Trigonal La3TiO6 from first principles

This crystal was derived from La3YO6 (P3m1; itself made from La2O3 by substitution) by replacing Y by Lu, then replacing Lu by Ti.

How was it computed?
We optimised the atoms and lattice with plane-wave PBE in VASP, keeping the symmetry. For comparison we relaxed it with the machine-learned potential SevenNet-l3i5.

Computing times, on virtual CPUs of a shared server
Method | k-points | One run
PBE (VASP) | 9×9×3 | 3.3 min on 4 CPUs
SevenNet-l3i5 | n/a | 1.5 s on 1 CPU
One run is the wall time to compute the 10-atom cell from scratch, at fixed geometry with those k-points, plus any analysis of its bands, orbitals and charges, which differs between methods.

A machine-learned potential finds that this structure, once disturbed, distorts and gains at least 163 meV per atom. The density of states is a broadened average over interpolated bands, and can be 20% or more from the value at the Fermi level itself. PBE often misses the gap of magnetic compounds like this one. The spins were started parallel, and another order may lie lower.

Where are the atoms?
The crystal is trigonal (P3m1). Its primitive cell in POSCAR format:
La3TiO6
1.0
3.8332 0 0
-1.9166 3.3196 0
0 0 11.7832
O Ti La
6 1 3
Direct
0 0 0.2053
0.6667 0.3333 0.3474
0.3333 0.6667 0.018
0 0 0.6625
0.6667 0.3333 0.8194
0.3333 0.6667 0.4793
0 0 0.3715
0.6667 0.3333 0.1365
0 0 0.868
0.6667 0.3333 0.5922

What does the calculation predict?
Formation energy (eV/atom): PBE gives −3.129
Spin moment per atom (μB): PBE gives 0.10
Volume per atom (Å³): PBE gives 14.99, SevenNet-l3i5 gives 14.94
Density of states at E_F (states/eV per atom): PBE gives 0.27

It has no band gap in PBE, and the states at the Fermi level are mainly Ti d.

What is known of its stability?
At 0 K, SevenNet-l3i5 finds it unstable, with imaginary vibration at the zone centre (down to 149i cm⁻¹).